Relaxed structures: Ge3Si5

One point defect at a time was put into Ge3Si5: Si vacancy (next to 2 Ge and 2 Si); Ge vacancy (site 2 of 2). The perfect cell has 32 atoms. Its lattice was held, and the atoms relaxed.

A neutral Si vacancy (next to 2 Ge and 2 Si) in Ge3Si5 (P-4m2), 32-atom cell, relaxed in r2SCAN:
{"group": "Imm2", "cell": {"a": 7.808, "b": 7.808, "c": 22.058}, "sites": [["Ge", "4c", 0.24, 0.5, 0.3679], ["Ge", "4c", 0.2481, 0.5, 0.8755], ["Ge", "4c", 0.2484, 0.5, 0.1264], ["Ge", "4c", 0.2485, 0, 0.1268], ["Ge", "4d", 0, 0.2474, 0.9991], ["Ge", "4d", 0, 0.2503, 0.4997], ["Si", "2a", 0, 0, 0.0632], ["Si", "2a", 0, 0, 0.3142], ["Si", "2a", 0, 0, 0.5634], ["Si", "2a", 0, 0, 0.8096], ["Si", "2b", 0, 0.5, 0.0622], ["Si", "2b", 0, 0.5, 0.5634], ["Si", "2b", 0, 0.5, 0.8111], ["Si", "4d", 0, 0.2454, 0.2532], ["Si", "4d", 0, 0.2505, 0.7499], ["Si", "8e", 0.2468, 0.251, 0.191], ["Si", "8e", 0.2486, 0.2557, 0.4353]]}

A neutral Si vacancy (next to 2 Ge and 2 Si) in Ge3Si5 (P-4m2), 32-atom cell, relaxed in PBEsol:
{"group": "Imm2", "cell": {"a": 7.801, "b": 7.801, "c": 22.024}, "sites": [["Ge", "4c", 0.2239, 0.5, 0.3628], ["Ge", "4c", 0.2455, 0, 0.1288], ["Ge", "4c", 0.2471, 0.5, 0.1259], ["Ge", "4c", 0.2495, 0.5, 0.8756], ["Ge", "4d", 0, 0.2443, 0.9972], ["Ge", "4d", 0, 0.2518, 0.5002], ["Si", "2a", 0, 0, 0.0634], ["Si", "2a", 0, 0, 0.3131], ["Si", "2a", 0, 0, 0.5633], ["Si", "2a", 0, 0, 0.8111], ["Si", "2b", 0, 0.5, 0.06], ["Si", "2b", 0, 0.5, 0.5657], ["Si", "2b", 0, 0.5, 0.811], ["Si", "4d", 0, 0.2486, 0.7502], ["Si", "4d", 0, 0.259, 0.2573], ["Si", "8e", 0.2441, 0.2539, 0.1923], ["Si", "8e", 0.2459, 0.2596, 0.434]]}

A neutral Ge vacancy (site 2 of 2) in Ge3Si5 (P-4m2), 32-atom cell, relaxed in r2SCAN:
{"group": "I-4m2", "cell": {"a": 7.808, "c": 22.058}, "sites": [["Ge", "2b", 0, 0, 0.5], ["Ge", "4f", 0, 0.5, 0.0019], ["Ge", "16j", 0.2435, 0.247, 0.8763], ["Si", "2c", 0, 0.5, 0.25], ["Si", "2d", 0, 0.5, 0.75], ["Si", "4e", 0, 0, 0.2521], ["Si", "8i", 0, 0.2377, 0.9446], ["Si", "8i", 0, 0.2481, 0.1893], ["Si", "8i", 0, 0.2497, 0.4361], ["Si", "8i", 0, 0.254, 0.6873]]}

A neutral Ge vacancy (site 2 of 2) in Ge3Si5 (P-4m2), 32-atom cell, relaxed in PBEsol:
{"group": "I-4m2", "cell": {"a": 7.801, "c": 22.024}, "sites": [["Ge", "2b", 0, 0, 0.5], ["Ge", "4f", 0, 0.5, 0.0002], ["Ge", "16j", 0.239, 0.2437, 0.8779], ["Si", "2c", 0, 0.5, 0.25], ["Si", "2d", 0, 0.5, 0.75], ["Si", "4e", 0, 0, 0.2548], ["Si", "8i", 0, 0.2191, 0.9506], ["Si", "8i", 0, 0.2462, 0.19], ["Si", "8i", 0, 0.2518, 0.4361], ["Si", "8i", 0, 0.2576, 0.6851]]}
